Relaxed structures: HgSe

In HgSe, one Hg atom in 16 was replaced by Sc, Zr or Re. All runs used one cell of 32 atoms, in which the atoms and the lattice relaxed.

Sc substituting for Hg in HgSe (F-43m), 1 in 16, relaxed in r2SCAN:
{"group": "I-43m", "cell": {"a": 12.397}, "sites": [["Hg", "6b", 0, 0, 0.5], ["Hg", "24g", 0.0021, 0.2514, 0.7486], ["Sc", "2a", 0, 0, 0], ["Se", "8c", 0.1209, 0.1209, 0.1209], ["Se", "24g", 0.1245, 0.3747, 0.3747]]}

Sc substituting for Hg in HgSe (F-43m), 1 in 16, relaxed in PBEsol:
{"group": "I-43m", "cell": {"a": 12.288}, "sites": [["Hg", "6b", 0, 0, 0.5], ["Hg", "24g", 0.0023, 0.2509, 0.7491], ["Sc", "2a", 0, 0, 0], ["Se", "8c", 0.1214, 0.1214, 0.1214], ["Se", "24g", 0.1242, 0.3748, 0.3748]]}

Sc substituting for Hg in HgSe (F-43m), 1 in 16, relaxed in r2SCAN+rVV10:
{"group": "I-43m", "cell": {"a": 12.319}, "sites": [["Hg", "6b", 0, 0, 0.5], ["Hg", "24g", 0.0015, 0.2515, 0.7485], ["Sc", "2a", 0, 0, 0], ["Se", "8c", 0.1212, 0.1212, 0.1212], ["Se", "24g", 0.1248, 0.3749, 0.3749]]}

Sc substituting for Hg in HgSe (F-43m), 1 in 16, relaxed in HSE06:
{"group": "I-43m", "cell": {"a": 12.392}, "sites": [["Hg", "6b", 0, 0, 0.5], ["Hg", "24g", 0.0026, 0.2513, 0.7487], ["Sc", "2a", 0, 0, 0], ["Se", "8c", 0.1211, 0.1211, 0.1211], ["Se", "24g", 0.1244, 0.3746, 0.3746]]}

Zr substituting for Hg in HgSe (F-43m), 1 in 16, relaxed in r2SCAN:
{"group": "I-43m", "cell": {"a": 12.46}, "sites": [["Hg", "6b", 0, 0, 0.5], ["Hg", "24g", 0.0046, 0.2542, 0.7458], ["Se", "8c", 0.1188, 0.1188, 0.1188], ["Se", "24g", 0.1247, 0.3752, 0.3752], ["Zr", "2a", 0, 0, 0]]}

Zr substituting for Hg in HgSe (F-43m), 1 in 16, relaxed in PBEsol:
{"group": "I-43m", "cell": {"a": 12.345}, "sites": [["Hg", "6b", 0, 0, 0.5], ["Hg", "24g", 0.0046, 0.2533, 0.7467], ["Se", "8c", 0.1194, 0.1194, 0.1194], ["Se", "24g", 0.1243, 0.3752, 0.3752], ["Zr", "2a", 0, 0, 0]]}

Zr substituting for Hg in HgSe (F-43m), 1 in 16, relaxed in r2SCAN+rVV10:
{"group": "I-43m", "cell": {"a": 12.376}, "sites": [["Hg", "6b", 0, 0, 0.5], ["Hg", "24g", 0.0034, 0.2543, 0.7457], ["Se", "8c", 0.1194, 0.1194, 0.1194], ["Se", "24g", 0.1244, 0.1244, 0.6253], ["Zr", "2a", 0, 0, 0]]}

Zr substituting for Hg in HgSe (F-43m), 1 in 16, relaxed in HSE06:
{"group": "I-43m", "cell": {"a": 12.458}, "sites": [["Hg", "6b", 0, 0, 0.5], ["Hg", "24g", 0.0055, 0.2539, 0.7461], ["Se", "8c", 0.1187, 0.1187, 0.1187], ["Se", "24g", 0.1242, 0.3747, 0.3747], ["Zr", "2a", 0, 0, 0]]}

Re substituting for Hg in HgSe (F-43m), 1 in 16, spin-polarized, relaxed in r2SCAN:
{"group": "I-43m", "cell": {"a": 12.341}, "sites": [["Hg", "6b", 0, 0, 0.5], ["Hg", "24g", 0.0002, 0.2486, 0.7514], ["Re", "2a", 0, 0, 0], ["Se", "8c", 0.1113, 0.1113, 0.1113], ["Se", "24g", 0.1244, 0.3739, 0.3739]]}

Re substituting for Hg in HgSe (F-43m), 1 in 16, spin-polarized, relaxed in PBEsol:
{"group": "I-43m", "cell": {"a": 12.237}, "sites": [["Hg", "6b", 0, 0, 0.5], ["Hg", "24g", 0.0001, 0.2486, 0.2486], ["Re", "2a", 0, 0, 0], ["Se", "8c", 0.1114, 0.1114, 0.1114], ["Se", "24g", 0.1246, 0.374, 0.374]]}

Re substituting for Hg in HgSe (F-43m), 1 in 16, spin-polarized, relaxed in r2SCAN+rVV10:
{"group": "I-43m", "cell": {"a": 12.258}, "sites": [["Hg", "6b", 0, 0, 0.5], ["Hg", "24g", 0.0011, 0.2487, 0.2487], ["Re", "2a", 0, 0, 0], ["Se", "8c", 0.1118, 0.1118, 0.1118], ["Se", "24g", 0.1251, 0.3741, 0.3741]]}
